Relaxed structures: Sn2PbS3

Films of Sn2PbS3 with (10-10) faces were cut to different thicknesses. Each has the bulk's composition, and bare surfaces. Indices refer to the conventional cell of the ordered crystal (P-3m1). On the cubic axes of the simpler crystal in which Pb and Sn aren't told apart, (10-10) is of the type {211}. The in-plane lattice was held at the bulk's, and all atoms relaxed.

The (10-10) surface of Sn2PbS3 (P-3m1), 3.6 Å film, relaxed in PBE (GPAW):
6
Lattice="4.1668 0 0 0 10.2097 0 0 0 15.411" pbc="T T F"
Sn 0 9.197 6.162
S 0 6.878 6.949
S 2.083 0 7.706
Pb 2.083 5.105 7.706
S 0 3.332 8.462
Sn 0 1.013 9.249

The (10-10) surface of Sn2PbS3 (P-3m1), 7.2 Å film, relaxed in PBE (GPAW):
12
Lattice="4.1668 0 0 0 10.2097 0 0 0 19.0276" pbc="T T F"
S 0 3.498 6.425
Sn 0 8.18 7.029
Pb 2.083 4.967 7.313
S 2.083 9.654 7.662
Sn 0 1.803 8.52
S 0 6.927 9.399
S 2.083 3.283 9.628
Sn 2.083 8.407 10.507
S 0 0.556 11.365
Pb 0 5.242 11.714
Sn 2.083 2.03 11.999
S 2.083 6.712 12.603

The (10-10) surface of Sn2PbS3 (P-3m1), 10.8 Å film, relaxed in PBE (GPAW):
18
Lattice="4.1668 0 0 0 10.2097 0 0 0 22.6441" pbc="T T F"
S 0 3.354 6.547
Sn 0 8.41 6.945
Pb 2.083 4.968 7.334
S 2.083 9.894 7.789
Sn 0 1.914 8.689
S 0 6.916 9.035
S 2.083 3.534 9.806
Sn 2.083 8.594 10.267
S 0 0 11.322
Pb 0 5.105 11.322
Sn 2.083 1.616 12.377
S 2.083 6.676 12.838
S 0 3.294 13.609
Sn 0 8.296 13.955
S 2.083 0.316 14.855
Pb 2.083 5.242 15.31
Sn 0 1.8 15.699
S 0 6.856 16.097

The (10-10) surface of Sn2PbS3 (P-3m1), 14.5 Å film, relaxed in PBE (GPAW):
24
Lattice="4.1668 0 0 0 10.2097 0 0 0 26.2607" pbc="T T F"
S 0 3.295 6.322
Sn 0 8.252 6.679
Pb 2.083 4.874 7.169
S 2.083 9.729 7.397
Sn 0 1.886 8.473
S 0 6.917 8.968
S 2.083 3.401 9.522
Sn 2.083 8.445 10.024
Pb 0 5.068 11.308
S 0 10.196 11.551
S 2.083 6.711 12.334
Sn 2.083 1.55 12.546
Sn 0 8.66 13.714
S 0 3.499 13.926
S 2.083 0.014 14.71
Pb 2.083 5.141 14.953
Sn 0 1.765 16.237
S 0 6.809 16.739
S 2.083 3.293 17.293
Sn 2.083 8.324 17.788
S 0 0.48 18.863
Pb 0 5.336 19.092
Sn 2.083 1.957 19.582
S 2.083 6.914 19.939
